Relaxed structures: C6H14O5

In C6H14O5 at 3 GPa, every O atom was replaced by S or Se. Each began in the structure of C6H14O5, and the atoms and the lattice relaxed at 3 GPa within its symmetry.

C6H14O5 (C2), at 3 GPa, relaxed in HSE06+D3 (VASP):
{"group": "C2", "cell": {"a": 10.324, "b": 7.081, "c": 4.796, "beta": 106.46}, "sites": [["C", "4c", 0.0757, 0.3761, 0.5295], ["C", "4c", 0.0771, 0.0212, 0.5426], ["C", "4c", 0.1346, 0.2005, 0.6989], ["H", "4c", 0.0478, 0.6348, 0.889], ["H", "4c", 0.0816, 0.8885, 0.1852], ["H", "4c", 0.0993, 0.3787, 0.3202], ["H", "4c", 0.1131, 0.2037, 0.9085], ["H", "4c", 0.1145, 0.8996, 0.6829], ["H", "4c", 0.2272, 0.5414, 0.71], ["H", "4c", 0.244, 0.1989, 0.7408], ["O", "2a", 0, 0.7131, 0], ["O", "4c", 0.1199, 0.0059, 0.288], ["O", "4c", 0.1288, 0.5411, 0.6873]]}

C6H14O5 (C2), at 3 GPa, relaxed in LDA (VASP):
{"group": "C2", "cell": {"a": 9.939, "b": 6.873, "c": 4.71, "beta": 102.18}, "sites": [["C", "4c", 0.077, 0.3818, 0.5214], ["C", "4c", 0.0781, 0.0184, 0.5296], ["C", "4c", 0.136, 0.201, 0.6829], ["H", "4c", 0.0529, 0.6351, 0.8709], ["H", "4c", 0.0783, 0.8791, 0.1558], ["H", "4c", 0.1031, 0.3859, 0.3021], ["H", "4c", 0.1114, 0.2018, 0.9013], ["H", "4c", 0.1168, 0.8888, 0.6627], ["H", "4c", 0.2376, 0.5393, 0.7194], ["H", "4c", 0.2494, 0.1995, 0.7122], ["O", "2a", 0, 0.7174, 0], ["O", "4c", 0.1193, 0.0066, 0.2599], ["O", "4c", 0.1299, 0.5509, 0.6764]]}

C6H14S5 (C2), at 3 GPa, relaxed in HSE06+D3 (VASP):
{"group": "C2", "cell": {"a": 10.717, "b": 7.331, "c": 8.116, "beta": 129.71}, "sites": [["C", "4c", 0.0826, 0.5813, 0.6108], ["C", "4c", 0.0878, 0.9257, 0.6038], ["C", "4c", 0.1772, 0.749, 0.6422], ["H", "4c", 0.0613, 0.1552, 0.7846], ["H", "4c", 0.0663, 0.5744, 0.7305], ["H", "4c", 0.114, 0.6659, 0.0644], ["H", "4c", 0.1529, 0.0357, 0.5977], ["H", "4c", 0.1698, 0.9471, 0.2867], ["H", "4c", 0.201, 0.7445, 0.5303], ["H", "4c", 0.2045, 0.2501, 0.198], ["S", "2a", 0, 0.5401, 0], ["S", "4c", 0.0998, 0.9781, 0.8324], ["S", "4c", 0.186, 0.3759, 0.6357]]}

C6H14S5 (C2), at 3 GPa, relaxed in rVV10 (our DFT code):
{"group": "C2", "cell": {"a": 10.707, "b": 7.332, "c": 8.068, "beta": 129.55}, "sites": [["C", "4c", 0.0822, 0.5797, 0.6128], ["C", "4c", 0.088, 0.9269, 0.6055], ["C", "4c", 0.1794, 0.7485, 0.6504], ["H", "4c", 0.045, 0.1619, 0.77], ["H", "4c", 0.0638, 0.5704, 0.7319], ["H", "4c", 0.1151, 0.6651, 0.0653], ["H", "4c", 0.1547, 0.0367, 0.6003], ["H", "4c", 0.1677, 0.944, 0.2882], ["H", "4c", 0.2048, 0.2492, 0.1846], ["H", "4c", 0.2102, 0.7447, 0.544], ["S", "2a", 0, 0.537, 0], ["S", "4c", 0.0961, 0.9871, 0.8357], ["S", "4c", 0.1877, 0.3703, 0.6385]]}

C6H14S5 (C2), at 3 GPa, relaxed in r2SCAN+D3(BJ) (our DFT code):
{"group": "C2", "cell": {"a": 10.736, "b": 7.307, "c": 8.066, "beta": 130.09}, "sites": [["C", "4c", 0.0834, 0.5804, 0.612], ["C", "4c", 0.0886, 0.9262, 0.6048], ["C", "4c", 0.1781, 0.7487, 0.644], ["H", "4c", 0.0563, 0.1576, 0.7803], ["H", "4c", 0.0692, 0.5719, 0.7342], ["H", "4c", 0.1158, 0.6677, 0.07], ["H", "4c", 0.1536, 0.0366, 0.599], ["H", "4c", 0.1674, 0.9453, 0.2846], ["H", "4c", 0.2006, 0.7444, 0.5302], ["H", "4c", 0.2028, 0.2494, 0.1944], ["S", "2a", 0, 0.5405, 0], ["S", "4c", 0.1006, 0.9811, 0.8368], ["S", "4c", 0.1862, 0.3735, 0.6318]]}

C6H14S5 (C2), at 3 GPa, relaxed in LDA (VASP):
{"group": "C2", "cell": {"a": 10.301, "b": 7.177, "c": 7.848, "beta": 129.97}, "sites": [["C", "4c", 0.0839, 0.576, 0.6167], ["C", "4c", 0.0903, 0.9256, 0.6096], ["C", "4c", 0.1855, 0.7458, 0.6602], ["H", "4c", 0.0334, 0.1694, 0.7527], ["H", "4c", 0.0611, 0.5664, 0.7368], ["H", "4c", 0.1236, 0.6761, 0.0795], ["H", "4c", 0.1568, 0.9369, 0.2862], ["H", "4c", 0.1614, 0.0379, 0.605], ["H", "4c", 0.1941, 0.2473, 0.1658], ["H", "4c", 0.2226, 0.7423, 0.5552], ["S", "2a", 0, 0.5429, 0], ["S", "4c", 0.0934, 0.9935, 0.8356], ["S", "4c", 0.19, 0.3643, 0.6437]]}

C6H14Se5 (C2), at 3 GPa, relaxed in HSE06+D3 (VASP):
{"group": "C2", "cell": {"a": 11.689, "b": 7.426, "c": 8.104, "beta": 129.78}, "sites": [["C", "4c", 0.0812, 0.5856, 0.6001], ["C", "4c", 0.0813, 0.9262, 0.5986], ["C", "4c", 0.1582, 0.7552, 0.6151], ["H", "4c", 0.0922, 0.566, 0.7434], ["H", "4c", 0.107, 0.1629, 0.8438], ["H", "4c", 0.111, 0.6509, 0.1438], ["H", "4c", 0.138, 0.0415, 0.5973], ["H", "4c", 0.1572, 0.7548, 0.4795], ["H", "4c", 0.1755, 0.9527, 0.2913], ["H", "4c", 0.2254, 0.2549, 0.2395], ["Se", "2a", 0, 0.5132, 0], ["Se", "4c", 0.1041, 0.9658, 0.8592], ["Se", "4c", 0.1716, 0.38, 0.5726]]}

C6H14Se5 (C2), at 3 GPa, relaxed in rVV10 (our DFT code):
{"group": "C2", "cell": {"a": 11.71, "b": 7.424, "c": 8.079, "beta": 129.81}, "sites": [["C", "4c", 0.0809, 0.5839, 0.603], ["C", "4c", 0.0812, 0.9273, 0.6007], ["C", "4c", 0.161, 0.7545, 0.6255], ["H", "4c", 0.0782, 0.1722, 0.8218], ["H", "4c", 0.0901, 0.5613, 0.7456], ["H", "4c", 0.1116, 0.6488, 0.1494], ["H", "4c", 0.14, 0.0429, 0.603], ["H", "4c", 0.1677, 0.7544, 0.4961], ["H", "4c", 0.1712, 0.9515, 0.2915], ["H", "4c", 0.2242, 0.2541, 0.2216], ["Se", "2a", 0, 0.5082, 0], ["Se", "4c", 0.0993, 0.9738, 0.8637], ["Se", "4c", 0.1741, 0.3742, 0.5753]]}

C6H14Se5 (C2), at 3 GPa, relaxed in r2SCAN+D3(BJ) (our DFT code):
{"group": "C2", "cell": {"a": 11.642, "b": 7.406, "c": 8.061, "beta": 129.84}, "sites": [["C", "4c", 0.0815, 0.5846, 0.6009], ["C", "4c", 0.082, 0.9263, 0.5986], ["C", "4c", 0.1588, 0.7543, 0.6147], ["H", "4c", 0.0932, 0.565, 0.7453], ["H", "4c", 0.1077, 0.1647, 0.8446], ["H", "4c", 0.1116, 0.6545, 0.1453], ["H", "4c", 0.139, 0.0417, 0.5976], ["H", "4c", 0.1555, 0.7532, 0.4765], ["H", "4c", 0.1745, 0.952, 0.2936], ["H", "4c", 0.2238, 0.2539, 0.2403], ["Se", "2a", 0, 0.5161, 0], ["Se", "4c", 0.1053, 0.9672, 0.8627], ["Se", "4c", 0.1719, 0.3776, 0.5706]]}
